Relaxed structures: MgIn

In MgIn, a fraction x of the In atoms was replaced by Zn. Every composition used one cell of 12 atoms with 6 of these sites, and the atoms and the lattice relaxed.

MgIn (Amm2), relaxed in r2SCAN (our DFT code):
{"group": "Amm2", "cell": {"a": 4.76, "b": 3.371, "c": 5.888}, "sites": [["In", "2a", 0, 0, 0.667], ["Mg", "2b", 0.5, 0, 0.9997]]}

MgIn (Amm2), relaxed in PBE (VASP):
{"group": "Amm2", "cell": {"a": 4.888, "b": 3.381, "c": 5.903}, "sites": [["In", "2a", 0, 0, 0.6669], ["Mg", "2b", 0.5, 0, 0.9998]]}

Mg3ZnIn2 (Amm2), relaxed in r2SCAN (our DFT code):
{"group": "Amm2", "cell": {"a": 4.726, "b": 9.841, "c": 5.595}, "sites": [["In", "4d", 0, 0.1664, 0.499], ["Mg", "2b", 0.5, 0, 0.32], ["Mg", "4e", 0.5, 0.1595, 0.8412], ["Zn", "2a", 0, 0, 0.9997]]}

Mg3ZnIn2 (Amm2), relaxed in PBE (VASP):
{"group": "Amm2", "cell": {"a": 4.79, "b": 9.937, "c": 5.645}, "sites": [["In", "4d", 0, 0.1665, 0.4987], ["Mg", "2b", 0.5, 0, 0.3195], ["Mg", "4e", 0.5, 0.1591, 0.8418], ["Zn", "2a", 0, 0, 0.9995]]}

Mg2ZnIn (Imm2), relaxed in r2SCAN (our DFT code):
{"group": "Imm2", "cell": {"a": 3.259, "b": 9.224, "c": 5.554}, "sites": [["In", "2a", 0, 0, 0.631], ["Mg", "4d", 0, 0.2303, 0.0083], ["Zn", "2b", 0, 0.5, 0.6858]]}

Mg2ZnIn (Imm2), relaxed in PBE (VASP):
{"group": "Imm2", "cell": {"a": 3.288, "b": 9.408, "c": 5.569}, "sites": [["In", "2a", 0, 0, 0.6362], ["Mg", "4d", 0, 0.2326, 0.0097], ["Zn", "2b", 0, 0.5, 0.6777]]}

Mg6Zn5In (Imm2), relaxed in PBE (VASP):
{"group": "Imm2", "cell": {"a": 8.84, "b": 9.746, "c": 5.532}, "sites": [["In", "2b", 0, 0.5, 0.1867], ["Mg", "4c", 0.2353, 0, 0.0231], ["Mg", "8e", 0.211, 0.1731, 0.4955], ["Zn", "2a", 0, 0, 0.7048], ["Zn", "4d", 0, 0.1941, 0.0855], ["Zn", "4d", 0, 0.3623, 0.7047]]}

MgZn (Amm2), relaxed in r2SCAN (our DFT code):
{"group": "Amm2", "cell": {"a": 4.464, "b": 3.019, "c": 5.334}, "sites": [["Mg", "2b", 0.5, 0, 0.9984], ["Zn", "2a", 0, 0, 0.6682]]}

MgZn (Amm2), relaxed in PBE (VASP):
{"group": "Amm2", "cell": {"a": 4.477, "b": 3.071, "c": 5.432}, "sites": [["Mg", "2b", 0.5, 0, 0.9984], ["Zn", "2a", 0, 0, 0.6682]]}
